Relaxed structures: AlSb

Biaxial strain was applied to AlSb in the (10-10) plane. Positive strain is tensile. The atoms and the rest of the lattice relaxed, so that the only stress is the imposed one.

AlSb (P63mc), -0.75% biaxial strain in the (10-10) plane, relaxed in PBEsol (VASP):
{"group": "Cmc2_1", "cell": {"a": 4.316, "b": 7.572, "c": 7.106}, "sites": [["Al", "4a", 0, 0.333, 0], ["Sb", "4a", 0, 0.3352, 0.6249]]}

AlSb (P63mc), -1.5% biaxial strain in the (10-10) plane, relaxed in PBEsol (VASP):
{"group": "Cmc2_1", "cell": {"a": 4.284, "b": 7.612, "c": 7.052}, "sites": [["Al", "4a", 0, 0.3326, 0.0005], ["Sb", "4a", 0, 0.3371, 0.6244]]}

AlSb (P63mc), -2.25% biaxial strain in the (10-10) plane, relaxed in PBEsol (VASP):
{"group": "Cmc2_1", "cell": {"a": 4.251, "b": 7.654, "c": 6.998}, "sites": [["Al", "4a", 0, 0.3319, 0.0011], ["Sb", "4a", 0, 0.3393, 0.6238]]}

AlSb (P63mc), -2.25% biaxial strain in the (10-10) plane, other dimensions held, relaxed in PBEsol (VASP):
{"group": "Cmc2_1", "cell": {"a": 4.251, "b": 7.533, "c": 6.998}, "sites": [["Al", "4a", 0, 0.3322, 0.0004], ["Sb", "4a", 0, 0.3373, 0.6245]]}
